Relaxed structures: Ni3Si

In Ni3Si, one Ni atom in 24 was replaced by Be or Rh. All runs used one cell of 32 atoms, in which the atoms and the lattice relaxed.

Be substituting for Ni in Ni3Si (Pm-3m), 1 in 24, relaxed in r2SCAN:
{"group": "P4/mmm", "cell": {"a": 6.952, "c": 6.843}, "sites": [["Be", "1a", 0, 0, 0], ["Ni", "1b", 0, 0, 0.5], ["Ni", "1c", 0.5, 0.5, 0], ["Ni", "1d", 0.5, 0.5, 0.5], ["Ni", "2e", 0, 0.5, 0.5], ["Ni", "2f", 0, 0.5, 0], ["Ni", "8s", 0, 0.2464, 0.2397], ["Ni", "8t", 0.249, 0.5, 0.2519], ["Si", "4j", 0.2558, 0.2558, 0], ["Si", "4k", 0.2477, 0.2477, 0.5]]}

Be substituting for Ni in Ni3Si (Pm-3m), 1 in 24, relaxed in PBEsol:
{"group": "P4/mmm", "cell": {"a": 6.945, "c": 6.837}, "sites": [["Be", "1a", 0, 0, 0], ["Ni", "1b", 0, 0, 0.5], ["Ni", "1c", 0.5, 0.5, 0], ["Ni", "1d", 0.5, 0.5, 0.5], ["Ni", "2e", 0, 0.5, 0.5], ["Ni", "2f", 0, 0.5, 0], ["Ni", "8s", 0, 0.2464, 0.2398], ["Ni", "8t", 0.249, 0.5, 0.2519], ["Si", "4j", 0.256, 0.256, 0], ["Si", "4k", 0.2478, 0.2478, 0.5]]}

Be substituting for Ni in Ni3Si (Pm-3m), 1 in 24, relaxed in r2SCAN+rVV10:
{"group": "P4/mmm", "cell": {"a": 6.934, "c": 6.826}, "sites": [["Be", "1a", 0, 0, 0], ["Ni", "1b", 0, 0, 0.5], ["Ni", "1c", 0.5, 0.5, 0], ["Ni", "1d", 0.5, 0.5, 0.5], ["Ni", "2e", 0, 0.5, 0.5], ["Ni", "2f", 0, 0.5, 0], ["Ni", "8s", 0, 0.2464, 0.2399], ["Ni", "8t", 0.249, 0.5, 0.2519], ["Si", "4j", 0.2557, 0.2557, 0], ["Si", "4k", 0.2477, 0.2477, 0.5]]}

Be substituting for Ni in Ni3Si (Pm-3m), 1 in 24, relaxed in HSE06:
{"group": "P4/mmm", "cell": {"a": 6.953, "c": 6.822}, "sites": [["Be", "1a", 0, 0, 0], ["Ni", "1b", 0, 0, 0.5], ["Ni", "1c", 0.5, 0.5, 0], ["Ni", "1d", 0.5, 0.5, 0.5], ["Ni", "2e", 0, 0.5, 0.5], ["Ni", "2f", 0, 0.5, 0], ["Ni", "8s", 0, 0.2459, 0.2377], ["Ni", "8t", 0.249, 0.5, 0.2522], ["Si", "4j", 0.2578, 0.2578, 0], ["Si", "4k", 0.2474, 0.2474, 0.5]]}

Rh substituting for Ni in Ni3Si (Pm-3m), 1 in 24, relaxed in r2SCAN:
{"group": "P4/mmm", "cell": {"a": 6.945, "c": 6.992}, "sites": [["Ni", "1b", 0, 0, 0.5], ["Ni", "1c", 0.5, 0.5, 0], ["Ni", "1d", 0.5, 0.5, 0.5], ["Ni", "2e", 0, 0.5, 0.5], ["Ni", "2f", 0, 0.5, 0], ["Ni", "8s", 0, 0.2535, 0.2571], ["Ni", "8t", 0.2507, 0.5, 0.2495], ["Rh", "1a", 0, 0, 0], ["Si", "4j", 0.2524, 0.2524, 0], ["Si", "4k", 0.251, 0.251, 0.5]]}

Rh substituting for Ni in Ni3Si (Pm-3m), 1 in 24, relaxed in PBEsol:
{"group": "P4/mmm", "cell": {"a": 6.937, "c": 6.983}, "sites": [["Ni", "1b", 0, 0, 0.5], ["Ni", "1c", 0.5, 0.5, 0], ["Ni", "1d", 0.5, 0.5, 0.5], ["Ni", "2e", 0, 0.5, 0.5], ["Ni", "2f", 0, 0.5, 0], ["Ni", "8s", 0, 0.2534, 0.2567], ["Ni", "8t", 0.2506, 0.5, 0.2496], ["Rh", "1a", 0, 0, 0], ["Si", "4j", 0.2522, 0.2522, 0], ["Si", "4k", 0.251, 0.251, 0.5]]}

Rh substituting for Ni in Ni3Si (Pm-3m), 1 in 24, relaxed in r2SCAN+rVV10:
{"group": "P4/mmm", "cell": {"a": 6.927, "c": 6.974}, "sites": [["Ni", "1b", 0, 0, 0.5], ["Ni", "1c", 0.5, 0.5, 0], ["Ni", "1d", 0.5, 0.5, 0.5], ["Ni", "2e", 0, 0.5, 0.5], ["Ni", "2f", 0, 0.5, 0], ["Ni", "8s", 0, 0.2535, 0.257], ["Ni", "8t", 0.2507, 0.5, 0.2496], ["Rh", "1a", 0, 0, 0], ["Si", "4j", 0.2524, 0.2524, 0], ["Si", "4k", 0.251, 0.251, 0.5]]}

Rh substituting for Ni in Ni3Si (Pm-3m), 1 in 24, relaxed in HSE06:
{"group": "P4/mmm", "cell": {"a": 6.937, "c": 6.987}, "sites": [["Ni", "1b", 0, 0, 0.5], ["Ni", "1c", 0.5, 0.5, 0], ["Ni", "1d", 0.5, 0.5, 0.5], ["Ni", "2e", 0, 0.5, 0.5], ["Ni", "2f", 0, 0.5, 0], ["Ni", "8s", 0, 0.2534, 0.2577], ["Ni", "8t", 0.2507, 0.5, 0.2491], ["Rh", "1a", 0, 0, 0], ["Si", "4j", 0.252, 0.252, 0], ["Si", "4k", 0.2517, 0.2517, 0.5]]}
